Relaxed structures: ZrTiN2

Films of ZrTiN2 with (10-10) faces were cut to different thicknesses. Each has the bulk's composition, and bare surfaces. Indices refer to the conventional cell of the ordered crystal (R-3m). On the cubic axes of the simpler crystal in which Ti and Zr aren't told apart, (10-10) is of the type {211}. The in-plane lattice was held at the bulk's, and all atoms relaxed.

The (10-10) surface of ZrTiN2 (R-3m), 3.6 Å film, relaxed in PBEsol (VASP):
16
Lattice="3.1083 0 0 0 15.1597 0 0 0 15.6912" pbc="T T F"
Zr 0 5.444 6.622
N 1.554 6.922 6.628
Zr 1.554 9.126 6.958
N 1.554 14.521 7.002
Ti 0 13.223 7.09
N 1.554 3.698 7.153
Ti 1.554 1.561 7.25
N 1.554 11.478 7.314
Ti 0 3.493 8.441
N 0 8.735 8.377
N 0 1.355 8.539
Ti 1.554 6.99 8.602
N 0 5.692 8.689
Zr 0 11.087 8.733
N 0 13.291 9.063
Zr 1.554 14.768 9.069

The (10-10) surface of ZrTiN2 (R-3m), 4.5 Å film, relaxed in PBEsol (VASP):
20
Lattice="3.1083 0 0 0 15.1597 0 0 0 16.5883" pbc="T T F"
N 1.554 6.498 6.596
Zr 1.554 10.058 6.742
N 1.554 13.659 6.733
Ti 1.554 2.541 6.804
Zr 0 5.291 7.052
Ti 0 12.737 7.295
N 0 1.425 7.424
N 0 8.882 7.577
N 1.554 3.827 8.209
Zr 1.554 0 8.294
Ti 1.554 7.58 8.294
N 1.554 11.332 8.379
N 0 6.278 9.011
N 0 13.735 9.164
Ti 0 2.423 9.293
Zr 0 9.869 9.536
Zr 1.554 5.102 9.847
Ti 1.554 12.619 9.785
N 1.554 1.5 9.855
N 1.554 8.662 9.992

The (10-10) surface of ZrTiN2 (R-3m), 5.4 Å film, relaxed in PBEsol (VASP):
24
Lattice="3.1083 0 0 0 15.1597 0 0 0 17.4853" pbc="T T F"
N 1.554 13.495 6.634
Ti 1.554 2.653 6.672
N 1.554 6.488 6.757
Zr 1.554 10.09 6.816
N 0 1.478 7.188
Zr 0 5.295 7.31
Ti 0 12.703 7.421
N 0 8.893 7.652
Zr 1.554 0.022 7.878
N 1.554 3.762 8.237
Ti 1.554 7.613 8.301
N 1.554 11.355 8.427
N 0 13.911 9.058
Ti 0 2.493 9.184
N 0 6.345 9.248
Zr 0 10.085 9.607
N 1.554 1.213 9.833
Ti 1.554 12.564 10.064
Zr 1.554 4.811 10.175
N 1.554 8.628 10.298
Zr 0 0.017 10.669
N 0 3.618 10.728
Ti 0 7.453 10.813
N 0 11.772 10.851
